Rb2AuF (R-3m)

Rb2AuF was modelled from Rb2AuCl (R-3m) by replacing Cl by F.

Method
VASP relaxed the cell in HSE06, with PBE PAW potentials (F, Rb_sv, Au), a 520 eV cutoff, Gaussian smearing of 0.02 eV, 25% exact exchange screened at 0.2 1/Å, and energies, forces and stresses corrected to twice the k-points along each axis by r2SCAN's change. That geometry also served for the hybrid DD-RSH-CAM (VASP). A copy was also relaxed with r2SCAN (VASP) and the machine-learned potential SevenNet-l3i5.

Computing times, on virtual CPUs of a shared Intel Xeon server
Method | k-points | One run
HSE06 (VASP) | 4×4×4 | 6.1 min on 4 CPUs
r2SCAN (VASP) | 7×7×7 | 4.5 min on 1 CPU
r2SCAN+D4 (VASP) | 7×7×7 | 6.4 min on 1 CPU
DD-RSH-CAM (VASP) | 4×4×4 | 4.7 min on 4 CPUs
HSE06+BSE (VASP) | 6×6×6 | 11 min on 16 CPUs
SevenNet-l3i5 | n/a | under 1 s on 1 CPU
One run is the wall time to compute the 4-atom cell from scratch, at fixed geometry with those k-points, plus any analysis of its bands, orbitals and charges, which differs between methods. One run of DD-RSH-CAM (VASP) leaves out the run for its permittivity. Semilocal runs correct the energies, forces and stresses of HSE06 (VASP) for a coarse k-mesh, and a single run's time leaves them out. The time of a method with +BSE in its name includes its semilocal bands and screening, but not the run whose gap it borrows.

The DD-RSH-CAM k-mesh misses a band edge, which was reached by a step of 0.26 eV along the r2SCAN bands. DD-RSH-CAM is a range-separated dielectric-dependent hybrid on PBE, with full exact exchange at short range and a share 1/ε∞ at long range. Its range is here the published mean, and isn't fitted. By the cell's electronic permittivity in PBEsol, 1/ε∞ is 29.9%. The HSE06 k-mesh is coarse, which can put its gap about 0.05 eV off.

Structure
{"space_group": "R-3m (No. 166, hexagonal axes)", "abc_angstrom": [4.361, 4.361, 23.258], "angles": [90, 90, 120], "sites": [["F", "3b", 0, 0, 0.5], ["Rb", "6c", 0, 0, 0.2326], ["Au", "3a", 0, 0, 0]]}

Stability
At 0 K, PBEsol in the program VASP finds no imaginary vibration at the zone centre.

Properties
Band gap (eV): HSE06 gives 2.37, r2SCAN gives 2.21, DD-RSH-CAM gives 3.28
Formation energy (eV/atom): HSE06 gives −1.410, r2SCAN gives −1.527, SevenNet-l3i5 gives −1.429
Volume per atom (Å³): HSE06 gives 31.92, r2SCAN gives 30.30, SevenNet-l3i5 gives 33.83
Bulk modulus (GPa): SevenNet-l3i5 gives 13
Harmonic-mean electron mass (m_e): r2SCAN gives 0.456
Harmonic-mean hole mass (m_e): r2SCAN gives 1.97
Shear modulus (GPa): SevenNet-l3i5 gives 6

In HSE06 the gap is indirect; the conduction edge is mainly Rb s and Au p. Local-orbital LDA in the program SIESTA disagrees on the volume per atom, giving 26.59 Å³. Excitons were added by the Bethe-Salpeter equation (HSE06+BSE, in VASP), on r2SCAN bands moved rigidly to the gap of HSE06. In tests, such excitons' binding energies lay 10 to 90% above those of published calculations. The ions are held still. In a polar crystal their screening weakens the real binding, at times severalfold if it is well under 1 eV. HSE06's gap is often 1 to 3 eV too narrow in a wide-gap crystal, and about 1 eV in a thin film, which puts the excitons too low by as much, and an index up to 15% too high. In HSE06+BSE, the lowest direct exciton's binding energy is 0.97 eV and the lowest bright exciton's energy is 2.15 eV. The binding energy counts from the smallest direct gap, and that exciton is bright.